Relaxed structures: PbHfO3

A uniaxial stress strained PbHfO3 along [001]. Positive strain is tensile. The atoms and the rest of the lattice relaxed, so that the only stress is the imposed one.

PbHfO3 (P4mm), -1.6% uniaxial strain along [001], relaxed in PBEsol (ABINIT):
{"group": "P4mm", "cell": {"a": 4.113, "c": 4.112}, "sites": [["Hf", "1b", 0.5, 0.5, 0.5503], ["O", "1b", 0.5, 0.5, 0.0304], ["O", "2c", 0, 0.5, 0.4961], ["Pb", "1a", 0, 0, 0.1173]]}

PbHfO3 (P4mm), -0.8% uniaxial strain along [001], relaxed in PBEsol (ABINIT):
{"group": "P4mm", "cell": {"a": 4.104, "c": 4.146}, "sites": [["Hf", "1b", 0.5, 0.5, 0.5526], ["O", "1b", 0.5, 0.5, 0.0296], ["O", "2c", 0, 0.5, 0.4947], ["Pb", "1a", 0, 0, 0.1188]]}

PbHfO3 (P4mm), +0.8% uniaxial strain along [001], relaxed in PBEsol (ABINIT):
{"group": "P4mm", "cell": {"a": 4.086, "c": 4.213}, "sites": [["Hf", "1b", 0.5, 0.5, 0.5578], ["O", "1b", 0.5, 0.5, 0.0272], ["O", "2c", 0, 0.5, 0.4917], ["Pb", "1a", 0, 0, 0.1219]]}

PbHfO3 (P4mm), +1.6% uniaxial strain along [001], relaxed in PBEsol (ABINIT):
{"group": "P4mm", "cell": {"a": 4.076, "c": 4.246}, "sites": [["Hf", "1b", 0.5, 0.5, 0.5606], ["O", "1b", 0.5, 0.5, 0.0257], ["O", "2c", 0, 0.5, 0.4902], ["Pb", "1a", 0, 0, 0.1236]]}

PbHfO3 (P4mm), +1.6% uniaxial strain along [001], other dimensions held, relaxed in PBEsol (ABINIT):
{"group": "P4mm", "cell": {"a": 4.095, "c": 4.246}, "sites": [["Hf", "1b", 0.5, 0.5, 0.5591], ["O", "1b", 0.5, 0.5, 0.0246], ["O", "2c", 0, 0.5, 0.4905], ["Pb", "1a", 0, 0, 0.1255]]}
